Relaxed structures: BP

In a sheet of BP, one P atom in 16 was replaced by O or S. All runs used one cell of 32 atoms, in which the atoms and the in-plane lattice relaxed.

O substituting for P in a sheet of BP, 1 in 16, spin-polarized, relaxed in r2SCAN (VASP):
32
Lattice="12.6297 0 0 -6.3148 10.9376 0 0 0 13" pbc="T T F"
B 6.315 0.004 6.5
B 0 0.252 6.5
O 0 1.823 6.5
P 3.05 1.817 6.5
P 6.315 1.826 6.5
P 9.58 1.817 6.5
B -1.36 2.608 6.5
B 1.36 2.608 6.5
B 4.684 2.73 6.5
B 7.946 2.73 6.5
P -1.519 4.467 6.5
P 1.519 4.467 6.5
P 4.727 4.552 6.5
P 7.902 4.552 6.5
B -3.128 5.426 6.5
B 3.128 5.426 6.5
B 0 5.471 6.5
B 6.315 5.469 6.5
P -3.16 7.29 6.5
P 0 7.286 6.5
P 3.16 7.29 6.5
P 6.315 7.302 6.5
B -1.582 8.201 6.5
B 1.582 8.201 6.5
B -4.758 8.25 6.5
B 4.758 8.25 6.5
P -1.583 10.029 6.5
P 1.583 10.029 6.5
P -4.785 10.123 6.5
P 4.785 10.123 6.5
B -3.155 10.936 6.5
B 3.155 10.936 6.5

O substituting for P in a sheet of BP, 1 in 16, spin-polarized, relaxed in PBEsol (VASP):
32
Lattice="12.6291 0 0 -6.3146 10.9371 0 0 0 13" pbc="T T F"
B 3.158 0 6.5
B 6.315 0.005 6.5
B 9.471 0 6.5
B 0 0.263 6.5
O 0 1.823 6.5
P 3.046 1.82 6.5
P 6.315 1.828 6.5
P 9.583 1.82 6.5
B -1.351 2.603 6.5
B 1.351 2.603 6.5
B 4.682 2.729 6.5
B 7.947 2.729 6.5
P -1.52 4.462 6.5
P 1.52 4.462 6.5
P 4.727 4.552 6.5
P 7.902 4.552 6.5
B -3.125 5.424 6.5
B 3.125 5.424 6.5
B 0 5.469 6.5
B 6.315 5.469 6.5
P -3.162 7.289 6.5
P 0 7.285 6.5
P 3.162 7.289 6.5
P 6.315 7.302 6.5
B -1.583 8.2 6.5
B 1.583 8.2 6.5
B -4.758 8.253 6.5
B 4.758 8.253 6.5
P -1.584 10.029 6.5
P 1.584 10.029 6.5
P -4.789 10.124 6.5
P 4.789 10.124 6.5

S substituting for P in a sheet of BP, 1 in 16, spin-polarized, relaxed in r2SCAN (VASP):
32
Lattice="12.7809 0 0 -6.3905 11.0686 0 0 0 13" pbc="T T F"
B 0 -0.001 6.5
B 6.39 0.004 6.5
S 0 1.845 6.5
P 3.19 1.842 6.5
P 6.39 1.844 6.5
P 9.591 1.842 6.5
B -1.598 2.768 6.5
B 1.598 2.768 6.5
B 4.789 2.773 6.5
B 7.992 2.773 6.5
P -1.593 4.609 6.5
P 1.593 4.609 6.5
P 4.795 4.613 6.5
P 7.986 4.613 6.5
B 0 5.54 6.5
B 3.199 5.528 6.5
B 6.39 5.534 6.5
B 9.582 5.528 6.5
P -3.194 7.38 6.5
P 0 7.378 6.5
P 3.194 7.38 6.5
P 6.39 7.376 6.5
B -1.601 8.299 6.5
B 1.601 8.299 6.5
B 4.8 8.302 6.5
B 7.981 8.302 6.5
P -1.598 10.147 6.5
P 1.598 10.147 6.5
P -4.793 10.152 6.5
P 4.793 10.152 6.5
B -3.19 11.066 6.5
B 3.19 11.066 6.5

S substituting for P in a sheet of BP, 1 in 16, spin-polarized, relaxed in PBEsol (VASP):
32
Lattice="12.7796 0 0 -6.3898 11.0675 0 0 0 13" pbc="T T F"
B 0 0.007 6.5
B 6.39 0.004 6.5
S 0 1.845 6.5
P 3.188 1.844 6.5
P 6.39 1.841 6.5
P 9.592 1.844 6.5
B -1.591 2.763 6.5
B 1.591 2.763 6.5
B 4.787 2.773 6.5
B 7.993 2.773 6.5
P -1.593 4.606 6.5
P 1.593 4.606 6.5
P 4.796 4.614 6.5
P 7.983 4.614 6.5
B 0 5.54 6.5
B 3.197 5.526 6.5
B 6.39 5.534 6.5
B 9.582 5.526 6.5
P -3.192 7.38 6.5
P 0 7.377 6.5
P 3.192 7.38 6.5
P 6.39 7.374 6.5
B -1.601 8.298 6.5
B 1.601 8.298 6.5
B 4.8 8.302 6.5
B 7.979 8.302 6.5
P -1.599 10.146 6.5
P 1.599 10.146 6.5
P -4.795 10.152 6.5
P 4.795 10.152 6.5
B -3.189 11.064 6.5
B 3.189 11.064 6.5
